Computed properties of SrMgO2 (Cmcm)

This crystal was built from BaZnO2 (Cmcm) by replacing Ba by Sr, then replacing Zn by Mg.

How was it computed?
Our DFT code relaxed the cell in r2SCAN, with our DFT code's soft PAW datasets, plane waves to 500 eV, Gaussian smearing of 0.1 eV. That geometry also served for the hybrid HSE06 (our DFT code). A copy was also relaxed with PBEsol (our DFT code).

Computing times, on virtual CPUs of a shared AMD EPYC server
Method | k-points | One run
r2SCAN (our DFT code) | 11×11×6 | 1.9 min on 1 CPU
r2SCAN (VASP) | 11×11×6 | not given
PBEsol (our DFT code) | 11×11×6 | 52 s on 1 CPU
r2SCAN+D3(BJ) (VASP) | 11×11×6 | not given
RS-DDH (our DFT code) | 6×6×4 | 71 s on 2 CPUs
HSE06 (our DFT code) | 10×10×6 | 51 s on 8 CPUs
RPA@r2SCAN (VASP) | n/a | not given
HSE06+BSE (VASP) | 8×8×4 | not given
One run is the wall time to compute the 8-atom cell from scratch, at fixed geometry with those k-points, plus any analysis of its bands, orbitals and charges, which differs between methods. One run of RS-DDH (our DFT code) leaves out the run for its permittivity. The time of a method with +BSE in its name includes its semilocal bands and screening, but not the run whose gap it borrows. The RPA's time for a cell covers about twenty starts of its program, on the primitive cell and several k-meshes, which count as one run.

What does the calculation predict?
Property | Method and value
Band gap (eV) | r2SCAN gives 4.38, HSE06 gives 5.19, PBEsol gives 3.56
Formation energy (eV/atom) | r2SCAN gives −2.865, PBEsol gives −2.675
Volume per atom (Å³) | r2SCAN gives 13.94, PBEsol gives 13.79
Harmonic-mean electron mass (m_e) | r2SCAN gives 0.374, HSE06 gives 0.363, PBEsol gives 0.351
Harmonic-mean hole mass (m_e) | r2SCAN gives 1.27, HSE06 gives 1.24, PBEsol gives 1.15
Highest TO phonon at Γ (cm⁻¹) | PBEsol gives 663

In r2SCAN the gap is direct; the valence edge is mainly O p; the conduction edge is mainly Sr s, O s and Mg s. Excitons were added by the Bethe-Salpeter equation (HSE06+BSE, in VASP), on r2SCAN bands moved rigidly to the gap of HSE06. In tests, such excitons' binding energies lay 10 to 90% above those of published calculations. The ions are held still. In a polar crystal their screening weakens the real binding, at times severalfold if it is well under 1 eV. The equation's k-mesh and limited bands can put its refractive index 5% off, or 10% near the absorption edge. HSE06's gap is often 1 to 3 eV too narrow in a wide-gap crystal, and about 1 eV in a thin film, which puts the excitons too low by as much, and an index up to 15% too high. In HSE06+BSE, the lowest direct exciton's binding energy is 0.63 eV, the lowest bright exciton's energy is 4.55 eV and the mean refractive index at 589 nm is 1.91. The binding energy counts from the smallest direct gap, and that exciton is bright.

What is known of its stability?
At 0 K, PBEsol finds it unstable against strain. The RPA's numerical error is about 5 meV per atom in a crystal with a clear gap and 15 in one without, or at times three times that, so it doesn't resolve smaller differences. In RPA@r2SCAN (VASP), at the r2SCAN geometry, this crystal's formation energy from the elements is −2.931 eV/atom.

Where are the atoms?
{"space_group": "Cmcm (No. 63)", "abc_angstrom": [3.351, 11.448, 5.815], "angles": [90, 90, 90], "sites": [["O", "4a", 0, 0, 0], ["O", "4c", 0, 0.2936, 0.25], ["Mg", "4c", 0, 0.1135, 0.75], ["Sr", "4c", 0, 0.6219, 0.25]]}

Sr has 6 O at 2.58 to 2.62 Å; Mg has 4 O at 1.95 to 1.98 Å.